Relaxed structures: CdMnSe2

Biaxial strain was applied to CdMnSe2 in the (010) plane. Positive strain is tensile. Indices refer to the conventional cell of the ordered crystal (C2/m). On the hexagonal axes of the simpler crystal in which Mn and Cd aren't told apart, (010) is of the type {11-20}. The atoms and the rest of the lattice relaxed, so that the only stress is the imposed one.

CdMnSe2 (C2/m), -1% biaxial strain in the (010) plane, spin-polarized, relaxed in PBEsol (Quantum ESPRESSO):
{"group": "C2/m", "cell": {"a": 6.696, "b": 3.91, "c": 6.28, "beta": 90.08}, "sites": [["Cd", "2c", 0, 0, 0.5], ["Mn", "2a", 0, 0, 0], ["Se", "4i", 0.1665, 0.5, 0.229]]}

CdMnSe2 (C2/m), -0.5% biaxial strain in the (010) plane, spin-polarized, relaxed in PBEsol (Quantum ESPRESSO):
{"group": "C2/m", "cell": {"a": 6.73, "b": 3.891, "c": 6.312, "beta": 90.08}, "sites": [["Cd", "2c", 0, 0, 0.5], ["Mn", "2a", 0, 0, 0], ["Se", "4i", 0.1669, 0.5, 0.2291]]}

CdMnSe2 (C2/m), +0.5% biaxial strain in the (010) plane, spin-polarized, relaxed in PBEsol (Quantum ESPRESSO):
{"group": "C2/m", "cell": {"a": 6.797, "b": 3.848, "c": 6.375, "beta": 90.08}, "sites": [["Cd", "2c", 0, 0, 0.5], ["Mn", "2a", 0, 0, 0], ["Se", "4i", 0.1676, 0.5, 0.2292]]}

CdMnSe2 (C2/m), +1% biaxial strain in the (010) plane, spin-polarized, relaxed in PBEsol (Quantum ESPRESSO):
{"group": "C2/m", "cell": {"a": 6.831, "b": 3.829, "c": 6.407, "beta": 90.08}, "sites": [["Cd", "2c", 0, 0, 0.5], ["Mn", "2a", 0, 0, 0], ["Se", "4i", 0.1678, 0.5, 0.2293]]}

CdMnSe2 (C2/m), +1% biaxial strain in the (010) plane, other dimensions held, spin-polarized, relaxed in PBEsol (Quantum ESPRESSO):
{"group": "C2/m", "cell": {"a": 6.831, "b": 3.869, "c": 6.407, "beta": 90.08}, "sites": [["Cd", "2c", 0, 0, 0.5], ["Mn", "2a", 0, 0, 0], ["Se", "4i", 0.1673, 0.5, 0.2295]]}
